Ti4GaAl3 (Pmmm)

The starting structure is that of TiAl (P4/mmm), with 1/4 of the Al replaced by Ga in one ordered arrangement.

Structure relaxed by PBE in our DFT code. Also run on that structure: r2SCAN (VASP). Relaxed separately: the machine-learned potential MACE-MPA-0.

Computing times, on virtual CPUs of a shared Intel Xeon (Granite Rapids) server
Method | k-points | One run
PBE (our DFT code) | 13×6×5 | 62 s on 1 CPU
r2SCAN (VASP) | 13×6×5 | not given
MACE-MPA-0 | n/a | under 1 s on 1 CPU
One run is the wall time to compute the 8-atom cell from scratch, at fixed geometry with those k-points, plus any analysis of its bands, orbitals and charges, which differs between methods.

The density of states is a broadened average over interpolated bands, and can be 20% or more from the value at the Fermi level itself.

Orthorhombic, Pmmm (No. 47), with a = 2.825 Å, b = 5.639 Å, c = 8.087 Å
Al 1a (0, 0, 0), 1c (0, 0, 1/2), 1e (0, 1/2, 0)
Ti 4v (1/2, 0.251, 0.252)
Ga 1g (0, 1/2, 1/2)

At 0 K, PBE finds no imaginary vibration at the zone centre.

Formation energy (eV/atom): PBE gives −0.425, MACE-MPA-0 gives −0.432
Volume per atom (Å³): PBE gives 16.10, MACE-MPA-0 gives 16.00
Bulk modulus (GPa): PBE gives 115, MACE-MPA-0 gives 124
Density of states at E_F (states/eV per atom): PBE gives 0.87, r2SCAN gives 0.79
Shear modulus (GPa): PBE gives 70, MACE-MPA-0 gives 71
Highest phonon at Γ (cm⁻¹): PBE gives 327, MACE-MPA-0 gives 310

It has no band gap in PBE, and the states at the Fermi level are mainly Ti d.